Relaxed structures: Y2Sc3N5

The outermost plane of Y on both faces of a (100) film of Y2Sc3N5 was replaced by In or Lu. The film has 20 atoms in its cell. They relaxed, at the in-plane lattice that an earlier step gave it.

A (100) film of Y2Sc3N5, about 10 Å thick ({211} on the underlying cubic axes), relaxed in PBEsol (VASP):
20
Lattice="8.0223 0 0 0 3.2683 0 0 0 21.519" pbc="T T F"
Y 0.117 0 6.652
N 4.203 0 6.876
N 1.222 1.634 7.482
Sc 5.189 1.634 7.521
Sc 2.774 0 8.267
N 6.818 0 8.35
N 3.943 1.634 9.277
Sc 0.006 1.634 9.381
N 1.249 0 10.307
Y 5.375 0 10.318
Y 2.622 1.634 11.201
N 6.748 1.634 11.212
Sc 7.99 0 12.138
N 4.054 0 12.242
N 1.178 1.634 13.169
Sc 5.223 1.634 13.252
Sc 2.808 0 13.998
N 6.774 0 14.037
N 3.794 1.634 14.643
Y 7.88 1.634 14.867

A (100) film of Y2Sc3N5, about 10 Å thick ({211} on the underlying cubic axes), with In for the outermost Y, relaxed in PBEsol (VASP):
20
Lattice="8.0223 0 0 0 3.2683 0 0 0 21.2072" pbc="T T F"
In 0.167 0 6.606
N 4.252 0 6.722
Sc 5.287 1.634 7.317
N 1.332 1.634 7.446
Sc 2.771 0 8.066
N 6.753 0 8.27
N 3.991 1.634 9.132
Sc 0.011 1.634 9.233
N 1.225 0 10.127
Y 5.355 0 10.161
Y 2.642 1.634 11.047
N 6.772 1.634 11.08
Sc 7.986 0 11.974
N 4.005 0 12.075
N 1.244 1.634 12.938
Sc 5.225 1.634 13.141
N 6.665 0 13.761
Sc 2.709 0 13.89
N 3.745 1.634 14.485
In 7.83 1.634 14.601

A (100) film of Y2Sc3N5, about 10 Å thick ({211} on the underlying cubic axes), with Lu for the outermost Y, relaxed in PBEsol (VASP):
20
Lattice="8.0223 0 0 0 3.2683 0 0 0 21.2072" pbc="T T F"
Lu 0.117 0 6.566
N 4.207 0 6.723
N 1.198 1.634 7.321
Sc 5.196 1.634 7.358
Sc 2.776 0 8.102
N 6.823 0 8.193
N 3.943 1.634 9.119
Sc 0.008 1.634 9.233
N 1.248 0 10.155
Y 5.372 0 10.159
Y 2.625 1.634 11.048
N 6.749 1.634 11.052
Sc 7.989 0 11.974
N 4.054 0 12.089
N 1.174 1.634 13.014
Sc 5.221 1.634 13.106
Sc 2.801 0 13.849
N 6.798 0 13.886
N 3.79 1.634 14.485
Lu 7.88 1.634 14.641
